Relaxed structures: IrPtGe2

Films of IrPtGe2 were cut with (010) or (100) faces. Each has the bulk's composition, and bare surfaces. Indices refer to the conventional cell of the ordered crystal (Pmn21). The in-plane lattice was held at the bulk's, and all atoms relaxed.

IrPtGe2 (Pmn21), relaxed in PBEsol (CP2K):
{"group": "Pmn2_1", "cell": {"a": 3.714, "b": 5.546, "c": 6.217}, "sites": [["Ge", "2a", 0, 0.4395, 0.0857], ["Ge", "2a", 0, 0.9338, 0.4124], ["Ir", "2a", 0, 0.2501, 0.6992], ["Pt", "2a", 0, 0.7523, 0.8027]]}

The (010) surface of IrPtGe2 (Pmn21), 11.0 Å film, relaxed in LDA (Quantum ESPRESSO):
16
Lattice="6.1415 0 0 0 3.6469 0 0 0 23.2827" pbc="T T F"
Ge 0.586 1.823 6.631
Pt 4.32 1.823 7.486
Ir 1.869 0 7.574
Ge 5.591 0 8.499
Ge 2.554 1.823 9.212
Pt 1.178 0 10.276
Ir 4.892 1.823 10.278
Ge 3.575 0 11.269
Ge 0.505 1.823 12.014
Ir 1.822 0 13.005
Pt 4.249 1.823 13.006
Ge 5.625 0 14.07
Ge 2.521 1.823 14.784
Ir 4.939 1.823 15.709
Pt 1.25 0 15.797
Ge 3.656 0 16.652

The (010) surface of IrPtGe2 (Pmn21), 11.0 Å film, relaxed in PBEsol (CP2K):
16
Lattice="6.2162 0 0 0 3.7137 0 0 0 23.2827" pbc="T T F"
Ge 0.615 1.857 6.572
Pt 4.354 1.857 7.447
Ir 1.911 0 7.543
Ge 5.649 0 8.457
Ge 2.574 1.857 9.208
Pt 1.178 0 10.263
Ir 4.955 1.857 10.265
Ge 3.628 0 11.265
Ge 0.52 1.857 12.018
Ir 1.847 0 13.018
Pt 4.286 1.857 13.02
Ge 5.682 0 14.075
Ge 2.541 1.857 14.825
Ir 5.019 1.857 15.739
Pt 1.246 0 15.836
Ge 3.723 0 16.711

The (100) surface of IrPtGe2 (Pmn21), 9.1 Å film, relaxed in LDA (Quantum ESPRESSO):
20
Lattice="5.4903 0 0 0 6.1415 0 0 0 20.316" pbc="T T F"
Ge 5.174 0.426 6.466
Ge 2.397 2.668 6.469
Pt 4.186 4.353 6.642
Ir 1.433 4.862 6.675
Ir 4.088 1.771 8.24
Pt 1.337 1.27 8.298
Ge 0.32 3.581 8.349
Ge 3.032 5.628 8.343
Ge 5.134 0.571 10.158
Ge 2.445 2.519 10.158
Pt 4.114 4.293 10.158
Ir 1.345 4.915 10.158
Pt 1.337 1.27 12.018
Ge 0.32 3.581 11.967
Ge 3.032 5.628 11.973
Ir 4.088 1.771 12.076
Ir 1.433 4.862 13.641
Pt 4.186 4.353 13.674
Ge 2.397 2.668 13.847
Ge 5.174 0.426 13.85

The (100) surface of IrPtGe2 (Pmn21), 9.1 Å film, relaxed in PBEsol (CP2K):
20
Lattice="5.5461 0 0 0 6.2162 0 0 0 20.316" pbc="T T F"
Ge 5.222 0.446 6.391
Ge 2.408 2.68 6.383
Pt 4.23 4.401 6.573
Ir 1.451 4.921 6.609
Ir 4.128 1.801 8.207
Pt 1.349 1.28 8.267
Ge 0.329 3.633 8.318
Ge 3.069 5.689 8.311
Ge 5.186 0.589 10.158
Ge 2.474 2.545 10.158
Pt 4.16 4.349 10.158
Ir 1.362 4.976 10.158
Pt 1.349 1.28 12.049
Ge 0.329 3.633 11.998
Ge 3.069 5.689 12.005
Ir 4.128 1.801 12.109
Pt 4.23 4.401 13.744
Ir 1.451 4.921 13.707
Ge 5.222 0.446 13.925
Ge 2.408 2.68 13.933
